Computed properties of NiCuAl3 (P-3m1)

This crystal was built from PtCuAl3 (P-3m1; itself made from Pt2Al3 by substitution) by replacing Pt by Ni.

VASP relaxed the cell in PBE, with PBE PAW potentials (Al, Ni, Cu), a 500 eV cutoff, Gaussian smearing of 0.1 eV. A copy was also relaxed with the machine-learned potential SevenNet-l3i5.

Computing times, on virtual CPUs of a shared server
Method | k-points | One run
PBE (VASP) | 8×8×3 | 1.7 min on 1 CPU
SevenNet-l3i5 | n/a | under 1 s on 1 CPU
One run is the wall time to compute the 10-atom cell from scratch, at fixed geometry with those k-points, plus any analysis of its bands, orbitals and charges, which differs between methods.

The density of states is a broadened average over interpolated bands, and can be 20% or more from the value at the Fermi level itself. The properties listed below are for a state with no moment on Ni.

The crystal is trigonal, P-3m1 (No. 164), with a = 4.110 Å, c = 9.838 Å. Its sites are Al 2c (0, 0, 0.229), 2d (1/3, 2/3, 0.069), 2d (2/3, 1/3, 0.425); Cu 2d (1/3, 2/3, 0.324); Ni 2d (2/3, 1/3, 0.178).

At 0 K, SevenNet-l3i5 finds no imaginary vibration in a supercell of 40 atoms.

Formation energy (eV/atom): PBE gives −0.430, SevenNet-l3i5 gives −0.442
Volume per atom (Å³): PBE gives 14.39, SevenNet-l3i5 gives 14.35
Bulk modulus (GPa): SevenNet-l3i5 gives 129
Density of states at E_F (states/eV per atom): PBE gives 0.19

It has no band gap in PBE, and the states at the Fermi level are mainly Ni d and Al p. The force field EAM disagrees on the volume per atom, giving 15.86 Å³.